Triclinic Ag5Au3O8 from first principles

Ag5Au3O8 was built from AuO (C2/c) by replacing 62.5% of the Au by Ag in an ordered pattern.

We optimised the atoms and lattice with plane-wave r2SCAN in VASP, keeping the symmetry. For comparison we relaxed it with PBEsol (VASP) and the machine-learned potential MACE-MPA-0.

Computing times, on virtual CPUs of a shared Intel Xeon server
Method | k-points | One run
r2SCAN (VASP) | 5×6×5 | not given
r2SCAN (GPAW) | 5×6×5 | 25 min on 8 CPUs
PBEsol (VASP) | 5×6×5 | not given
HSE06 (VASP) | 6×6×6 | not given
MACE-MPA-0 | n/a | under 1 s on 1 CPU
One run is the wall time to compute the 16-atom cell from scratch, at fixed geometry with those k-points, plus any analysis of its bands, orbitals and charges, which differs between methods. HSE06 (VASP) takes its exact exchange from every second k-point along each axis.

The density of states is a broadened average over interpolated bands, and can be 20% or more from the value at the Fermi level itself.

The crystal is triclinic (P-1). Its primitive cell in extended XYZ format, in Å:
16
Lattice="6.6843 1.9773 0.0179 -2.3791 -3.5789 5.1404 2.1154 -3.5092 -5.1966" pbc="T T T"
O 4.037 -2.955 -4.58
O 1.709 -3.073 0.635
O 4.631 -2.12 -0.627
O 2.464 -2.072 4.496
O 5.807 -1.239 -3.192
O 3.555 -1.268 1.931
O 2.861 -3.837 -2.015
O 0.618 -3.878 3.199
Au 0.992 -3.527 -2.612
Au -1.255 -3.561 2.556
Au 3.276 -0.783 -0.005
Ag -0.242 -7.062 -0.057
Ag 6.531 -1.593 -0.009
Ag 4.334 -2.538 -2.603
Ag 2.087 -2.573 2.565
Ag 3.144 -4.327 -0.033

Method | Formation energy (eV/atom) | Volume per atom (Å³) | Bulk modulus (GPa) | Density of states within 0.4 eV of E_F (states/eV per atom)
r2SCAN | −0.163 | 15.14 | n/a | 0.28
PBEsol | −0.121 | 14.94 | n/a | 0.33
MACE-MPA-0 | −0.171 | 15.81 | 49 | n/a

It has no band gap in r2SCAN, and the states at the Fermi level are mainly Ag d and O p. In GPAW, r2SCAN gives a formation energy of −0.084 eV/atom.

At 0 K, MACE-MPA-0 finds no imaginary vibration in a supercell of 64 atoms. Its r2SCAN energy of mixing from AuO and AgO in the C2/c structure is −12 meV/atom.